Relaxed structures: Ga2AsSb

One point defect at a time was put into Ga2AsSb: Sb-on-As antisite; Sb interstitial. The perfect cell has 28 atoms. Its lattice was held, and the atoms relaxed.

A neutral Sb-on-As antisite in Ga2AsSb (R3m), 28-atom cell, relaxed in PBEsol (VASP):
{"group": "R3", "cell": {"a": 11.026, "c": 20.437}, "sites": [["As", "9b", 0.0445, 0.2345, 0.3641], ["As", "9b", 0.144, 0.7122, 0.6956], ["Ga", "3a", 0, 0, 0.0664], ["Ga", "3a", 0, 0, 0.5691], ["Ga", "9b", 0.0475, 0.237, 0.2446], ["Ga", "9b", 0.0508, 0.251, 0.7349], ["Ga", "9b", 0.1402, 0.7123, 0.0666], ["Ga", "9b", 0.1441, 0.7157, 0.5759], ["Sb", "3a", 0, 0, 0.1962], ["Sb", "3a", 0, 0, 0.6962], ["Sb", "9b", 0.0493, 0.2408, 0.8637], ["Sb", "9b", 0.1409, 0.7157, 0.1953]]}

A neutral Sb interstitial in Ga2AsSb (R3m), 28-atom cell, relaxed in PBEsol (VASP):
29
Lattice="-2.0838 6.0153 -6.8123 4.1675 4.8122 6.8123 6.2513 -1.2031 -6.8123" pbc="T T T"
As 2.075 5.992 -9.382
As 6.046 6.177 -9.405
Ga 4.117 2.492 -6.996
Ga 6.134 6.096 -6.974
Ga 2.013 6.089 -6.941
Sb -0.11 4.917 -6.053
Sb 6.192 1.271 -6.002
Sb 4.091 4.881 -5.985
Sb 6.187 8.495 -5.997
Ga -0.508 5.149 -3.489
Ga 2.077 1.012 -3.391
Ga 8.418 4.899 -3.396
Ga 4.342 5.037 -3.375
Ga 6.048 8.473 -3.362
Ga 6.105 1.385 -3.35
Ga 1.946 8.366 -3.274
As 6.371 3.766 -2.631
As 8.05 7.282 -2.637
As 4.05 7.314 -2.529
Sb 0.723 3.182 -2.377
As 3.355 3.175 -2.22
Ga 6.219 3.692 -0.185
Ga 10.322 3.682 -0.219
Ga 4.13 7.287 -0.092
Ga 2.154 3.683 0.002
Sb 2.003 6.131 0.783
Sb 6.227 6.082 0.816
Sb 4.218 2.426 0.929
As 4.117 4.728 4.16
